Relaxed structures: GeS2

In strained GeS2, one Ge atom in 12 was replaced by Al or In. All runs used one cell of 36 atoms, in which the atoms and the lattice normal to the strained plane relaxed.

Al substituting for Ge in GeS2 (Ibam), under -2.4% of biaxial strain in the (001) plane, 1 in 12, spin-polarized, relaxed in rVV10:
36
Lattice="4.391 -2.8286 -8.9566 4.391 -2.8286 8.9566 -8.7815 -5.6579 0" pbc="T T T"
Ge 0 -5.658 -7.623
Ge 4.391 -2.829 -7.346
S -3.27 -7.202 -5.821
S 3.27 -4.113 -5.821
Ge 0 -5.658 -4.64
Ge 4.391 -2.829 -4.335
S 3.285 -7.184 -3.145
S -1.119 -6.948 -3.145
S 1.119 -4.367 -3.145
S -3.285 -4.131 -3.145
S -5.551 -7.236 -2.827
S 5.551 -4.079 -2.827
Ge 0 -5.658 -1.652
Ge 4.391 -2.829 -1.328
S 5.533 -7.216 -0.156
S 1.131 -6.938 -0.163
S -1.131 -4.378 -0.163
S -5.532 -4.099 -0.156
S -1.177 -10.066 0.171
S -3.292 -7.182 0.165
S 3.292 -4.134 0.165
S 1.178 -1.249 0.171
Ge 0 -5.658 1.337
Ge 4.391 -2.829 1.668
S 3.256 -7.209 2.826
S -1.139 -6.929 2.824
S 1.139 -4.386 2.824
S -3.256 -4.106 2.826
S -5.551 -7.237 3.159
S 5.552 -4.078 3.159
Ge 0 -5.658 4.32
Ge 4.391 -2.829 4.671
S -3.23 -7.223 6.113
S 3.23 -4.092 6.113
Ge 0 -5.658 7.303
Al 4.391 -2.829 7.622

In substituting for Ge in GeS2 (Ibam), under -2.4% of biaxial strain in the (001) plane, 1 in 12, spin-polarized, relaxed in rVV10:
36
Lattice="4.391 -2.8286 -9.0754 4.391 -2.8286 9.0754 -8.7815 -5.6579 0" pbc="T T T"
Ge 0 -5.658 -7.774
Ge 4.391 -2.829 -7.269
S -3.261 -7.204 -5.739
S 3.262 -4.111 -5.739
Ge 0 -5.658 -4.746
Ge 4.391 -2.829 -4.277
S -1.096 -6.954 -3.229
S 1.097 -4.361 -3.229
S -5.553 -7.227 -2.776
S 5.553 -4.088 -2.776
Ge 0 -5.658 -1.716
Ge 4.391 -2.829 -1.299
S 5.511 -7.205 -0.211
S 1.132 -6.925 -0.209
S -1.131 -4.39 -0.209
S -5.51 -4.11 -0.211
S -3.272 -7.189 0.177
S 3.273 -4.126 0.177
S -1.196 -9.992 0.455
S 1.196 -1.323 0.455
Ge 0 -5.658 1.312
Ge 4.391 -2.829 1.671
S 3.251 -7.228 2.813
S -1.121 -6.933 2.82
S 1.122 -4.382 2.82
S -3.251 -4.087 2.813
S -5.549 -7.227 3.138
S 5.55 -4.088 3.138
Ge 0 -5.658 4.333
Ge 4.391 -2.829 4.649
S 1.089 -6.965 5.844
S -1.089 -4.35 5.844
S -3.171 -7.174 5.991
S 3.172 -4.141 5.991
Ge 0 -5.658 7.352
In 4.391 -2.829 7.763
